Relaxed structures: Ge2SiN4

In Ge2SiN4, one Si atom in 4 was replaced by B, V or In. All runs used one cell of 28 atoms, in which the atoms and the lattice relaxed.

B substituting for Si in Ge2SiN4 (I-42d), 1 in 4, spin-polarized, relaxed in r2SCAN (VASP):
{"group": "P-4", "cell": {"a": 6.685, "c": 6.534}, "sites": [["B", "1a", 0, 0, 0], ["Ge", "4h", 0.1325, 0.7544, 0.3657], ["Ge", "4h", 0.2464, 0.3569, 0.1224], ["N", "4h", 0.0221, 0.2884, 0.5961], ["N", "4h", 0.0232, 0.1952, 0.1388], ["N", "4h", 0.2097, 0.522, 0.8994], ["N", "4h", 0.2866, 0.5232, 0.3473], ["Si", "1d", 0.5, 0.5, 0.5], ["Si", "2g", 0, 0.5, 0.7462]]}

B substituting for Si in Ge2SiN4 (I-42d), 1 in 4, spin-polarized, relaxed in PBE (VASP):
{"group": "P-4", "cell": {"a": 6.743, "c": 6.579}, "sites": [["B", "1a", 0, 0, 0], ["Ge", "4h", 0.1326, 0.7546, 0.3652], ["Ge", "4h", 0.2461, 0.3561, 0.1221], ["N", "4h", 0.0222, 0.2887, 0.5957], ["N", "4h", 0.0232, 0.194, 0.1383], ["N", "4h", 0.2094, 0.5219, 0.8992], ["N", "4h", 0.2868, 0.5232, 0.3471], ["Si", "1d", 0.5, 0.5, 0.5], ["Si", "2g", 0, 0.5, 0.7458]]}

V substituting for Si in Ge2SiN4 (I-42d), 1 in 4, spin-polarized, relaxed in r2SCAN (VASP):
{"group": "P-4", "cell": {"a": 6.754, "c": 6.704}, "sites": [["Ge", "4h", 0.1355, 0.7466, 0.3816], ["Ge", "4h", 0.2515, 0.3714, 0.1282], ["N", "4h", 0.0244, 0.2233, 0.1615], ["N", "4h", 0.0251, 0.2895, 0.6039], ["N", "4h", 0.2112, 0.5264, 0.9025], ["N", "4h", 0.2927, 0.5261, 0.3516], ["Si", "1d", 0.5, 0.5, 0.5], ["Si", "2g", 0, 0.5, 0.7541], ["V", "1a", 0, 0, 0]]}

V substituting for Si in Ge2SiN4 (I-42d), 1 in 4, spin-polarized, relaxed in PBE (VASP):
{"group": "P-4", "cell": {"a": 6.812, "c": 6.758}, "sites": [["Ge", "4h", 0.1354, 0.7464, 0.3815], ["Ge", "4h", 0.2514, 0.3709, 0.1282], ["N", "4h", 0.0245, 0.2218, 0.161], ["N", "4h", 0.0253, 0.2899, 0.6038], ["N", "4h", 0.2106, 0.5265, 0.9027], ["N", "4h", 0.2931, 0.5261, 0.3515], ["Si", "1d", 0.5, 0.5, 0.5], ["Si", "2g", 0, 0.5, 0.7541], ["V", "1a", 0, 0, 0]]}

In substituting for Si in Ge2SiN4 (I-42d), 1 in 4, spin-polarized, relaxed in r2SCAN (VASP):
{"group": "P-4", "cell": {"a": 6.78, "c": 6.822}, "sites": [["Ge", "4h", 0.1323, 0.7439, 0.3878], ["Ge", "4h", 0.2504, 0.3839, 0.1329], ["In", "1a", 0, 0, 0], ["N", "4h", 0.0246, 0.2497, 0.174], ["N", "4h", 0.0257, 0.2879, 0.6108], ["N", "4h", 0.2139, 0.5323, 0.9032], ["N", "4h", 0.297, 0.532, 0.3542], ["Si", "1d", 0.5, 0.5, 0.5], ["Si", "2g", 0, 0.5, 0.7592]]}

In substituting for Si in Ge2SiN4 (I-42d), 1 in 4, spin-polarized, relaxed in PBE (VASP):
{"group": "P-4", "cell": {"a": 6.838, "c": 6.881}, "sites": [["Ge", "4h", 0.1324, 0.744, 0.3879], ["Ge", "4h", 0.2502, 0.3835, 0.1331], ["In", "1a", 0, 0, 0], ["N", "4h", 0.0244, 0.2492, 0.174], ["N", "4h", 0.0258, 0.2884, 0.6108], ["N", "4h", 0.2134, 0.5323, 0.9034], ["N", "4h", 0.2974, 0.5321, 0.3541], ["Si", "1d", 0.5, 0.5, 0.5], ["Si", "2g", 0, 0.5, 0.7594]]}
